Crystal record: SrMgAg2 (R-3m)

This crystal was modelled from SrMgCu2 (R-3m) by replacing Cu by Ag.

We optimised the atoms and lattice with plane-wave r2SCAN in our DFT code, keeping the symmetry. For comparison we relaxed it with the hybrid HSE06 (our DFT code).

Computing times, on virtual CPUs of a shared AMD EPYC server
Method | k-points | One run
r2SCAN (our DFT code) | 9×9×9 | 36 s on 1 CPU
r2SCAN+SOC (our DFT code) | 9×9×9 | 83 s on 1 CPU
HSE06 (our DFT code) | 7×7×7 | 64 s on 4 CPUs
HISS (our DFT code) | 7×7×7 | 58 s on 4 CPUs
One run is the wall time to compute the 4-atom cell from scratch, at fixed geometry with those k-points, plus any analysis of its bands, orbitals and charges, which differs between methods.

The plasma energy is the unscreened one, from the bands' slopes on the Fermi surface, which was sampled on a fine grid of its own, and not on the k-mesh. It is not the plasmon's energy, which is shifted by transitions between bands. Among metals that have been measured, Drude fits to optical data mostly come within 10% of such values for simple and noble metals. They are up to about 40% lower for transition metals and their compounds, and lower still for strongly correlated ones. The mean over directions is a root mean square, and can be far from the value in any one direction: here the values in the basal plane and along c differ by a factor of up to 1.6. The resistivity is only the part that phonons cause in a perfect, ordered crystal, by the Boltzmann equation with harmonic phonons and no thermal expansion. In tests, half of 74 compounds measured 1.1 to 2 times r2SCAN's value, or 1.2 to 2.1 times PBEsol's, in part from their defects. A quarter measured more, carbides often several times as much, and a few about a third less than was computed. The mean over directions is the inverse of the mean conductivity, and is near a polycrystal's value. HSE06 tends to make a metal's bands too wide and its moments too large, so a GGA is often nearer to measurement.

Trigonal, R-3m (No. 166, hexagonal axes), with a = 4.757 Å, c = 16.065 Å
Mg 3b (0, 0, 1/2)
Ag 6c (0, 0, 0.2003)
Sr 3a (0, 0, 0)

Formation energy (eV/atom): r2SCAN gives −0.236, HSE06 gives −0.234
Volume per atom (Å³): r2SCAN gives 26.23, HSE06 gives 26.94
Resistivity from phonons at 300 K (mean over directions), in μΩ cm: r2SCAN gives 8.8
Drude plasma energy (mean over directions), in eV: r2SCAN gives 5.89

It has no band gap in r2SCAN. It has none in HSE06 or HISS either. BLYP in the program VASP disagrees on the formation energy, giving −0.405 eV/atom.

At 0 K, r2SCAN finds no imaginary vibration in a supercell of 256 atoms.